Relaxed structures: Hf2ZrSiC4

One point defect at a time was put into Hf2ZrSiC4: Hf-on-Zr antisite; Hf vacancy (site 2 of 2). The perfect cell has 32 atoms. Its lattice was held, and the atoms relaxed.

Hf2ZrSiC4 (P3m1), relaxed in r2SCAN+D3(BJ)+SOC:
{"group": "P3m1", "cell": {"a": 3.494, "c": 10.942}, "sites": [["C", "1a", 0, 0, 0.5249], ["C", "1a", 0, 0, 0.9939], ["C", "1b", "1/3", "2/3", 0.7365], ["C", "1c", "2/3", "1/3", 0.2535], ["Hf", "1a", 0, 0, 0.7939], ["Hf", "1c", "2/3", "1/3", 0.0563], ["Si", "1b", "1/3", "2/3", 0.5698], ["Zr", "1a", 0, 0, 0.3192]]}

A neutral Hf-on-Zr antisite in Hf2ZrSiC4 (P3m1), 32-atom cell, relaxed in HSE06:
{"group": "P3m1", "cell": {"a": 7.013, "c": 10.955}, "sites": [["C", "1a", 0, 0, 0.522], ["C", "1a", 0, 0, 0.9944], ["C", "1b", "1/3", "2/3", 0.2547], ["C", "1c", "2/3", "1/3", 0.7362], ["C", "3d", 0.0002, 0.5001, 0.5243], ["C", "3d", 0.1664, 0.3328, 0.736], ["C", "3d", 0.3324, 0.1662, 0.2554], ["C", "3d", 0.5001, 0.0001, 0.9941], ["Hf", "1a", 0, 0, 0.3187], ["Hf", "1a", 0, 0, 0.7937], ["Hf", "1b", "1/3", "2/3", 0.0569], ["Hf", "3d", 0, 0.5, 0.7929], ["Hf", "3d", 0.3333, 0.1666, 0.0572], ["Si", "1c", "2/3", "1/3", 0.5696], ["Si", "3d", 0.1666, 0.3332, 0.5694], ["Zr", "3d", 0.0001, 0.5, 0.3192]]}

A neutral Hf-on-Zr antisite in Hf2ZrSiC4 (P3m1), 32-atom cell, relaxed in PBEsol:
{"group": "P3m1", "cell": {"a": 6.977, "c": 10.904}, "sites": [["C", "1a", 0, 0, 0.5219], ["C", "1a", 0, 0, 0.9949], ["C", "1b", "1/3", "2/3", 0.2539], ["C", "1c", "2/3", "1/3", 0.7364], ["C", "3d", 0.0002, 0.5001, 0.5248], ["C", "3d", 0.1664, 0.3328, 0.7361], ["C", "3d", 0.3319, 0.1659, 0.2547], ["C", "3d", 0.5001, 0.0002, 0.9947], ["Hf", "1a", 0, 0, 0.3186], ["Hf", "1a", 0, 0, 0.7951], ["Hf", "1b", "1/3", "2/3", 0.0564], ["Hf", "3d", 0.0001, 0.5, 0.7943], ["Hf", "3d", 0.3331, 0.1666, 0.0569], ["Si", "1c", "2/3", "1/3", 0.5685], ["Si", "3d", 0.1666, 0.3332, 0.5681], ["Zr", "3d", 0, 0.5, 0.3191]]}

A neutral Hf-on-Zr antisite in Hf2ZrSiC4 (P3m1), 32-atom cell, relaxed in r2SCAN:
{"group": "P3m1", "cell": {"a": 7.013, "c": 10.983}, "sites": [["C", "1a", 0, 0, 0.7365], ["C", "1b", "1/3", "2/3", 0.5215], ["C", "1b", "1/3", "2/3", 0.9942], ["C", "1c", "2/3", "1/3", 0.2536], ["C", "3d", 0.0006, 0.5003, 0.7362], ["C", "3d", 0.1676, 0.3352, 0.2544], ["C", "3d", 0.3332, 0.1666, 0.994], ["C", "3d", 0.3336, 0.1668, 0.5247], ["Hf", "1b", "1/3", "2/3", 0.3185], ["Hf", "1b", "1/3", "2/3", 0.7946], ["Hf", "1c", "2/3", "1/3", 0.0565], ["Hf", "3d", 0.1668, 0.3335, 0.0569], ["Hf", "3d", 0.3334, 0.1667, 0.7937], ["Si", "1a", 0, 0, 0.57], ["Si", "3d", 0.0002, 0.5001, 0.5697], ["Zr", "3d", 0.3334, 0.1667, 0.3193]]}

A neutral Hf-on-Zr antisite in Hf2ZrSiC4 (P3m1), 32-atom cell, relaxed in r2SCAN+D3(BJ)+SOC:
{"group": "P3m1", "cell": {"a": 6.988, "c": 10.942}, "sites": [["C", "1a", 0, 0, 0.5215], ["C", "1a", 0, 0, 0.9943], ["C", "1b", "1/3", "2/3", 0.2535], ["C", "1c", "2/3", "1/3", 0.7365], ["C", "3d", 0.0002, 0.5001, 0.5249], ["C", "3d", 0.1663, 0.3326, 0.7362], ["C", "3d", 0.3314, 0.1657, 0.2544], ["C", "3d", 0.5001, 0.0002, 0.9941], ["Hf", "1a", 0, 0, 0.3185], ["Hf", "1a", 0, 0, 0.7948], ["Hf", "1b", "1/3", "2/3", 0.0564], ["Hf", "3d", 0.0001, 0.5, 0.7938], ["Hf", "3d", 0.3331, 0.1666, 0.0568], ["Si", "1c", "2/3", "1/3", 0.5698], ["Si", "3d", 0.1666, 0.3331, 0.5694], ["Zr", "3d", 0.0001, 0.5, 0.3194]]}

A neutral Hf vacancy (site 2 of 2) in Hf2ZrSiC4 (P3m1), 32-atom cell, relaxed in HSE06:
{"group": "P3m1", "cell": {"a": 7.013, "c": 10.955}, "sites": [["C", "1a", 0, 0, 0.7344], ["C", "1b", "1/3", "2/3", 0.0668], ["C", "1b", "1/3", "2/3", 0.5144], ["C", "1c", "2/3", "1/3", 0.2537], ["C", "3d", 0.1599, 0.3198, 0.2559], ["C", "3d", 0.3317, 0.1658, 0.5249], ["C", "3d", 0.3364, 0.1682, 0.9923], ["C", "3d", 0.5062, 0.0123, 0.7281], ["Hf", "1c", "2/3", "1/3", 0.0552], ["Hf", "3d", 0.1639, 0.3277, 0.0602], ["Hf", "3d", 0.3303, 0.1652, 0.7959], ["Si", "1a", 0, 0, 0.567], ["Si", "3d", 0.0117, 0.5058, 0.5624], ["Zr", "1b", "1/3", "2/3", 0.2906], ["Zr", "3d", 0.334, 0.167, 0.3188]]}

A neutral Hf vacancy (site 2 of 2) in Hf2ZrSiC4 (P3m1), 32-atom cell, relaxed in PBEsol:
{"group": "P3m1", "cell": {"a": 6.977, "c": 10.904}, "sites": [["C", "1a", 0, 0, 0.0697], ["C", "1a", 0, 0, 0.5126], ["C", "1b", "1/3", "2/3", 0.2529], ["C", "1c", "2/3", "1/3", 0.7348], ["C", "3d", 0.0034, 0.5017, 0.9926], ["C", "3d", 0.1714, 0.3427, 0.7285], ["C", "3d", 0.3478, 0.1739, 0.2548], ["C", "3d", 0.5007, 0.0014, 0.5262], ["Hf", "1b", "1/3", "2/3", 0.0548], ["Hf", "3d", 0.3397, 0.1698, 0.0593], ["Hf", "3d", 0.5002, 0.0003, 0.7957], ["Si", "1c", "2/3", "1/3", 0.566], ["Si", "3d", 0.1601, 0.3203, 0.562], ["Zr", "1a", 0, 0, 0.2905], ["Zr", "3d", 0.0011, 0.5005, 0.3197]]}

A neutral Hf vacancy (site 2 of 2) in Hf2ZrSiC4 (P3m1), 32-atom cell, relaxed in r2SCAN:
{"group": "P3m1", "cell": {"a": 7.013, "c": 10.983}, "sites": [["C", "1a", 0, 0, 0.0646], ["C", "1a", 0, 0, 0.5145], ["C", "1b", "1/3", "2/3", 0.2524], ["C", "1c", "2/3", "1/3", 0.7347], ["C", "3d", 0.0031, 0.5016, 0.9921], ["C", "3d", 0.1727, 0.3454, 0.7286], ["C", "3d", 0.3469, 0.1735, 0.2547], ["C", "3d", 0.5012, 0.0023, 0.5254], ["Hf", "1b", "1/3", "2/3", 0.0545], ["Hf", "3d", 0.3392, 0.1696, 0.0595], ["Hf", "3d", 0.5007, 0.0014, 0.796], ["Si", "1c", "2/3", "1/3", 0.5677], ["Si", "3d", 0.1604, 0.3208, 0.5638], ["Zr", "1a", 0, 0, 0.2913], ["Zr", "3d", 0.0009, 0.5005, 0.3192]]}

A neutral Hf vacancy (site 2 of 2) in Hf2ZrSiC4 (P3m1), 32-atom cell, relaxed in r2SCAN+D3(BJ)+SOC:
{"group": "P3m1", "cell": {"a": 6.988, "c": 10.942}, "sites": [["C", "1a", 0, 0, 0.7347], ["C", "1b", "1/3", "2/3", 0.0637], ["C", "1b", "1/3", "2/3", 0.5143], ["C", "1c", "2/3", "1/3", 0.2523], ["C", "3d", 0.1599, 0.3197, 0.2545], ["C", "3d", 0.3314, 0.1657, 0.5258], ["C", "3d", 0.3365, 0.1682, 0.9921], ["C", "3d", 0.5053, 0.0106, 0.729], ["Hf", "1c", "2/3", "1/3", 0.0543], ["Hf", "3d", 0.1637, 0.3274, 0.0591], ["Hf", "3d", 0.3321, 0.166, 0.7959], ["Si", "1a", 0, 0, 0.5674], ["Si", "3d", 0.0127, 0.5063, 0.5638], ["Zr", "1b", "1/3", "2/3", 0.2917], ["Zr", "3d", 0.3343, 0.1672, 0.3195]]}
